Computed properties of MgCuZn2O4 (P-42m)

This crystal was derived from MgCdZn2O4 (P-42m; itself made from ZnO by substitution) by replacing Cd by Cu.

How was it computed?
PBE: plane-wave DFT (GPAW), gave the structure
SevenNet-0: machine-learned potential, relaxed for itself

Computing times, on virtual CPUs of a shared server
Method | k-points | One run
PBE (GPAW) | 8×8×8 | 2.6 min on 8 CPUs
SevenNet-0 | n/a | under 1 s on 1 CPU
One run is the wall time to compute the 8-atom cell from scratch, at fixed geometry with those k-points, plus any analysis of its bands, orbitals and charges, which differs between methods.

The density of states is a broadened average over interpolated bands, and can be 20% or more from the value at the Fermi level itself. PBE often misses the gap of magnetic compounds like this one. Bulk MgCuZn2O4 was computed with parallel spins. At its relaxed geometry under PBE, one antiparallel start ends within 15 meV per magnetic atom, so the true order is left open.

Where are the atoms?
The crystal is tetragonal (P-42m). Its primitive cell in JSON:
{"lattice_angstrom": [[4.6349, 0.0, 0.0], [0.0, 4.6349, 0.0], [0.0, 0.0, 4.5556]], "species": ["O", "O", "O", "O", "Mg", "Zn", "Zn", "Cu"], "fractional": [[0.2467, 0.2467, 0.7498], [0.7533, 0.7533, 0.7498], [0.2467, 0.7533, 0.2502], [0.7533, 0.2467, 0.2502], [0.0, 0.0, 0.0], [0.0, 0.5, 0.5], [0.5, 0.0, 0.5], [0.5, 0.5, 0.0]]}

What is known of its stability?
At 0 K, SevenNet-0 finds no imaginary vibration in a supercell of 64 atoms.

What does the calculation predict?
Property | PBE | SevenNet-0
Formation energy (eV/atom) | −1.399 | −1.463
Spin moment per atom (μB) | 0.12 | n/a
Volume per atom (Å³) | 12.23 | 12.30
Bulk modulus (GPa) | n/a | 127
Density of states at E_F (states/eV per atom) | 0.78 | n/a

It has no band gap in PBE, and the states at the Fermi level are mainly Cu d and O p.